Relaxed structures: Cd4HgS4Te

Biaxial strain was applied to Cd4HgS4Te in the (001) plane. Positive strain is tensile. Indices refer to the conventional cell of the ordered crystal (Imm2). On the tetragonal axes of the simpler crystal in which Cd and Hg aren't told apart, (001) is of the type {001}. The atoms and the rest of the lattice relaxed, so that the only stress is the imposed one.

Cd4HgS4Te (Imm2), relaxed in LDA (CP2K):
{"group": "Imm2", "cell": {"a": 4.219, "b": 4.219, "c": 29.355}, "sites": [["Cd", "2b", 0, 0.5, 0.1902], ["Cd", "2b", 0, 0.5, 0.4052], ["Cd", "2b", 0, 0.5, 0.8101], ["Cd", "2b", 0, 0.5, 0.9998], ["Hg", "2b", 0, 0.5, 0.5947], ["S", "2a", 0, 0, 0.1427], ["S", "2a", 0, 0, 0.3578], ["S", "2a", 0, 0, 0.5469], ["S", "2a", 0, 0, 0.9525], ["Te", "2a", 0, 0, 0.7501]]}

Cd4HgS4Te (Imm2), -2% biaxial strain in the (001) plane, relaxed in HSE06 (our DFT code):
{"group": "Imm2", "cell": {"a": 4.19, "b": 4.19, "c": 30.785}, "sites": [["Cd", "2a", 0, 0, 0.0004], ["Cd", "2a", 0, 0, 0.1902], ["Cd", "2a", 0, 0, 0.5951], ["Cd", "2a", 0, 0, 0.8093], ["Hg", "2a", 0, 0, 0.4051], ["S", "2b", 0, 0.5, 0.1426], ["S", "2b", 0, 0.5, 0.3568], ["S", "2b", 0, 0.5, 0.5477], ["S", "2b", 0, 0.5, 0.9532], ["Te", "2b", 0, 0.5, 0.7498]]}

Cd4HgS4Te (Imm2), -2% biaxial strain in the (001) plane, relaxed in PBEsol (our DFT code):
{"group": "Imm2", "cell": {"a": 4.154, "b": 4.154, "c": 30.425}, "sites": [["Cd", "2b", 0, 0.5, 0.1907], ["Cd", "2b", 0, 0.5, 0.405], ["Cd", "2b", 0, 0.5, 0.81], ["Cd", "2b", 0, 0.5, 0.9994], ["Hg", "2b", 0, 0.5, 0.5949], ["S", "2a", 0, 0, 0.1434], ["S", "2a", 0, 0, 0.3575], ["S", "2a", 0, 0, 0.5466], ["S", "2a", 0, 0, 0.9522], ["Te", "2a", 0, 0, 0.7504]]}

Cd4HgS4Te (Imm2), -2% biaxial strain in the (001) plane, relaxed in r2SCAN (our DFT code):
{"group": "Imm2", "cell": {"a": 4.198, "b": 4.198, "c": 30.645}, "sites": [["Cd", "2b", 0, 0.5, 0.0005], ["Cd", "2b", 0, 0.5, 0.19], ["Cd", "2b", 0, 0.5, 0.595], ["Cd", "2b", 0, 0.5, 0.8093], ["Hg", "2b", 0, 0.5, 0.4052], ["S", "2a", 0, 0, 0.1423], ["S", "2a", 0, 0, 0.3567], ["S", "2a", 0, 0, 0.5478], ["S", "2a", 0, 0, 0.9535], ["Te", "2a", 0, 0, 0.7497]]}

Cd4HgS4Te (Imm2), -2% biaxial strain in the (001) plane, relaxed in LDA (CP2K):
{"group": "Imm2", "cell": {"a": 4.135, "b": 4.135, "c": 30.237}, "sites": [["Cd", "2a", 0, 0, 0.1906], ["Cd", "2a", 0, 0, 0.4049], ["Cd", "2a", 0, 0, 0.8097], ["Cd", "2a", 0, 0, 0.9997], ["Hg", "2a", 0, 0, 0.595], ["S", "2b", 0, 0.5, 0.1431], ["S", "2b", 0, 0.5, 0.3574], ["S", "2b", 0, 0.5, 0.547], ["S", "2b", 0, 0.5, 0.9523], ["Te", "2b", 0, 0.5, 0.7502]]}

Cd4HgS4Te (Imm2), -1% biaxial strain in the (001) plane, relaxed in HSE06 (our DFT code):
{"group": "Imm2", "cell": {"a": 4.233, "b": 4.233, "c": 30.364}, "sites": [["Cd", "2a", 0, 0, 0.0004], ["Cd", "2a", 0, 0, 0.19], ["Cd", "2a", 0, 0, 0.5949], ["Cd", "2a", 0, 0, 0.8095], ["Hg", "2a", 0, 0, 0.4052], ["S", "2b", 0, 0.5, 0.1423], ["S", "2b", 0, 0.5, 0.357], ["S", "2b", 0, 0.5, 0.5477], ["S", "2b", 0, 0.5, 0.9532], ["Te", "2b", 0, 0.5, 0.7498]]}

Cd4HgS4Te (Imm2), -1% biaxial strain in the (001) plane, relaxed in PBEsol (our DFT code):
{"group": "Imm2", "cell": {"a": 4.196, "b": 4.196, "c": 29.99}, "sites": [["Cd", "2a", 0, 0, 0.1905], ["Cd", "2a", 0, 0, 0.4051], ["Cd", "2a", 0, 0, 0.8102], ["Cd", "2a", 0, 0, 0.9994], ["Hg", "2a", 0, 0, 0.5947], ["S", "2b", 0, 0.5, 0.1432], ["S", "2b", 0, 0.5, 0.3578], ["S", "2b", 0, 0.5, 0.5465], ["S", "2b", 0, 0.5, 0.9522], ["Te", "2b", 0, 0.5, 0.7504]]}

Cd4HgS4Te (Imm2), -1% biaxial strain in the (001) plane, relaxed in r2SCAN (our DFT code):
{"group": "Imm2", "cell": {"a": 4.241, "b": 4.241, "c": 30.2}, "sites": [["Cd", "2b", 0, 0.5, 0.0006], ["Cd", "2b", 0, 0.5, 0.1897], ["Cd", "2b", 0, 0.5, 0.5948], ["Cd", "2b", 0, 0.5, 0.8095], ["Hg", "2b", 0, 0.5, 0.4054], ["S", "2a", 0, 0, 0.1421], ["S", "2a", 0, 0, 0.3569], ["S", "2a", 0, 0, 0.5477], ["S", "2a", 0, 0, 0.9536], ["Te", "2a", 0, 0, 0.7496]]}

Cd4HgS4Te (Imm2), -1% biaxial strain in the (001) plane, relaxed in LDA (CP2K):
{"group": "Imm2", "cell": {"a": 4.177, "b": 4.177, "c": 29.797}, "sites": [["Cd", "2a", 0, 0, 0.1904], ["Cd", "2a", 0, 0, 0.4051], ["Cd", "2a", 0, 0, 0.8099], ["Cd", "2a", 0, 0, 0.9998], ["Hg", "2a", 0, 0, 0.5949], ["S", "2b", 0, 0.5, 0.1429], ["S", "2b", 0, 0.5, 0.3576], ["S", "2b", 0, 0.5, 0.547], ["S", "2b", 0, 0.5, 0.9524], ["Te", "2b", 0, 0.5, 0.7502]]}

Cd4HgS4Te (Imm2), +1% biaxial strain in the (001) plane, relaxed in HSE06 (our DFT code):
{"group": "Imm2", "cell": {"a": 4.318, "b": 4.318, "c": 29.497}, "sites": [["Cd", "2b", 0, 0.5, 0.0004], ["Cd", "2b", 0, 0.5, 0.1896], ["Cd", "2b", 0, 0.5, 0.5946], ["Cd", "2b", 0, 0.5, 0.8099], ["Hg", "2b", 0, 0.5, 0.4055], ["S", "2a", 0, 0, 0.1419], ["S", "2a", 0, 0, 0.3574], ["S", "2a", 0, 0, 0.5475], ["S", "2a", 0, 0, 0.9534], ["Te", "2a", 0, 0, 0.7497]]}

Cd4HgS4Te (Imm2), +1% biaxial strain in the (001) plane, relaxed in PBEsol (our DFT code):
{"group": "Imm2", "cell": {"a": 4.281, "b": 4.281, "c": 29.094}, "sites": [["Cd", "2a", 0, 0, 0.19], ["Cd", "2a", 0, 0, 0.4055], ["Cd", "2a", 0, 0, 0.8107], ["Cd", "2a", 0, 0, 0.9994], ["Hg", "2a", 0, 0, 0.5944], ["S", "2b", 0, 0.5, 0.1427], ["S", "2b", 0, 0.5, 0.3583], ["S", "2b", 0, 0.5, 0.5462], ["S", "2b", 0, 0.5, 0.9524], ["Te", "2b", 0, 0.5, 0.7504]]}

Cd4HgS4Te (Imm2), +1% biaxial strain in the (001) plane, relaxed in r2SCAN (our DFT code):
{"group": "Imm2", "cell": {"a": 4.327, "b": 4.327, "c": 29.279}, "sites": [["Cd", "2b", 0, 0.5, 0.0006], ["Cd", "2b", 0, 0.5, 0.1892], ["Cd", "2b", 0, 0.5, 0.5944], ["Cd", "2b", 0, 0.5, 0.8101], ["Hg", "2b", 0, 0.5, 0.4058], ["S", "2a", 0, 0, 0.1415], ["S", "2a", 0, 0, 0.3574], ["S", "2a", 0, 0, 0.5475], ["S", "2a", 0, 0, 0.9539], ["Te", "2a", 0, 0, 0.7496]]}

Cd4HgS4Te (Imm2), +1% biaxial strain in the (001) plane, relaxed in LDA (CP2K):
{"group": "Imm2", "cell": {"a": 4.261, "b": 4.261, "c": 28.905}, "sites": [["Cd", "2b", 0, 0.5, 0.1899], ["Cd", "2b", 0, 0.5, 0.4054], ["Cd", "2b", 0, 0.5, 0.8104], ["Cd", "2b", 0, 0.5, 0.9997], ["Hg", "2b", 0, 0.5, 0.5945], ["S", "2a", 0, 0, 0.1425], ["S", "2a", 0, 0, 0.358], ["S", "2a", 0, 0, 0.5468], ["S", "2a", 0, 0, 0.9526], ["Te", "2a", 0, 0, 0.7501]]}

Cd4HgS4Te (Imm2), +2% biaxial strain in the (001) plane, relaxed in HSE06 (our DFT code):
{"group": "Imm2", "cell": {"a": 4.361, "b": 4.361, "c": 29.05}, "sites": [["Cd", "2a", 0, 0, 0.0005], ["Cd", "2a", 0, 0, 0.1893], ["Cd", "2a", 0, 0, 0.5944], ["Cd", "2a", 0, 0, 0.8101], ["Hg", "2a", 0, 0, 0.4057], ["S", "2b", 0, 0.5, 0.1416], ["S", "2b", 0, 0.5, 0.3577], ["S", "2b", 0, 0.5, 0.5474], ["S", "2b", 0, 0.5, 0.9536], ["Te", "2b", 0, 0.5, 0.7497]]}

Cd4HgS4Te (Imm2), +2% biaxial strain in the (001) plane, relaxed in PBEsol (our DFT code):
{"group": "Imm2", "cell": {"a": 4.323, "b": 4.323, "c": 28.631}, "sites": [["Cd", "2b", 0, 0.5, 0.1898], ["Cd", "2b", 0, 0.5, 0.4057], ["Cd", "2b", 0, 0.5, 0.811], ["Cd", "2b", 0, 0.5, 0.9993], ["Hg", "2b", 0, 0.5, 0.5942], ["S", "2a", 0, 0, 0.1424], ["S", "2a", 0, 0, 0.3586], ["S", "2a", 0, 0, 0.5461], ["S", "2a", 0, 0, 0.9525], ["Te", "2a", 0, 0, 0.7504]]}

Cd4HgS4Te (Imm2), +2% biaxial strain in the (001) plane, relaxed in r2SCAN (our DFT code):
{"group": "Imm2", "cell": {"a": 4.369, "b": 4.37, "c": 28.801}, "sites": [["Cd", "2a", 0, 0, 0.0006], ["Cd", "2a", 0, 0, 0.1888], ["Cd", "2a", 0, 0, 0.5942], ["Cd", "2a", 0, 0, 0.8103], ["Hg", "2a", 0, 0, 0.406], ["S", "2b", 0, 0.5, 0.1412], ["S", "2b", 0, 0.5, 0.3577], ["S", "2b", 0, 0.5, 0.5474], ["S", "2b", 0, 0.5, 0.954], ["Te", "2b", 0, 0.5, 0.7496]]}

Cd4HgS4Te (Imm2), +2% biaxial strain in the (001) plane, relaxed in LDA (CP2K):
{"group": "Imm2", "cell": {"a": 4.304, "b": 4.304, "c": 28.444}, "sites": [["Cd", "2a", 0, 0, 0.1897], ["Cd", "2a", 0, 0, 0.4056], ["Cd", "2a", 0, 0, 0.8107], ["Cd", "2a", 0, 0, 0.9997], ["Hg", "2a", 0, 0, 0.5943], ["S", "2b", 0, 0.5, 0.1422], ["S", "2b", 0, 0.5, 0.3583], ["S", "2b", 0, 0.5, 0.5467], ["S", "2b", 0, 0.5, 0.9527], ["Te", "2b", 0, 0.5, 0.7501]]}

Cd4HgS4Te (Imm2), +2% biaxial strain in the (001) plane, other dimensions held, relaxed in HSE06 (our DFT code):
{"group": "Imm2", "cell": {"a": 4.361, "b": 4.361, "c": 29.936}, "sites": [["Cd", "2b", 0, 0.5, 0.0004], ["Cd", "2b", 0, 0.5, 0.1898], ["Cd", "2b", 0, 0.5, 0.5946], ["Cd", "2b", 0, 0.5, 0.8097], ["Hg", "2b", 0, 0.5, 0.4055], ["S", "2a", 0, 0, 0.142], ["S", "2a", 0, 0, 0.3574], ["S", "2a", 0, 0, 0.5475], ["S", "2a", 0, 0, 0.9534], ["Te", "2a", 0, 0, 0.7498]]}

Cd4HgS4Te (Imm2), +2% biaxial strain in the (001) plane, other dimensions held, relaxed in PBEsol (our DFT code):
{"group": "Imm2", "cell": {"a": 4.323, "b": 4.323, "c": 29.547}, "sites": [["Cd", "2b", 0, 0.5, 0.1902], ["Cd", "2b", 0, 0.5, 0.4054], ["Cd", "2b", 0, 0.5, 0.8105], ["Cd", "2b", 0, 0.5, 0.9994], ["Hg", "2b", 0, 0.5, 0.5944], ["S", "2a", 0, 0, 0.1428], ["S", "2a", 0, 0, 0.3582], ["S", "2a", 0, 0, 0.5463], ["S", "2a", 0, 0, 0.9524], ["Te", "2a", 0, 0, 0.7504]]}

Cd4HgS4Te (Imm2), +2% biaxial strain in the (001) plane, other dimensions held, relaxed in r2SCAN (our DFT code):
{"group": "Imm2", "cell": {"a": 4.369, "b": 4.37, "c": 29.75}, "sites": [["Cd", "2a", 0, 0, 0.0006], ["Cd", "2a", 0, 0, 0.1894], ["Cd", "2a", 0, 0, 0.5945], ["Cd", "2a", 0, 0, 0.8099], ["Hg", "2a", 0, 0, 0.4057], ["S", "2b", 0, 0.5, 0.1417], ["S", "2b", 0, 0.5, 0.3573], ["S", "2b", 0, 0.5, 0.5476], ["S", "2b", 0, 0.5, 0.9538], ["Te", "2b", 0, 0.5, 0.7496]]}

Cd4HgS4Te (Imm2), +2% biaxial strain in the (001) plane, other dimensions held, relaxed in LDA (CP2K):
{"group": "Imm2", "cell": {"a": 4.304, "b": 4.304, "c": 29.355}, "sites": [["Cd", "2a", 0, 0, 0.1901], ["Cd", "2a", 0, 0, 0.4054], ["Cd", "2a", 0, 0, 0.8102], ["Cd", "2a", 0, 0, 0.9998], ["Hg", "2a", 0, 0, 0.5946], ["S", "2b", 0, 0.5, 0.1426], ["S", "2b", 0, 0.5, 0.3579], ["S", "2b", 0, 0.5, 0.5468], ["S", "2b", 0, 0.5, 0.9525], ["Te", "2b", 0, 0.5, 0.7501]]}
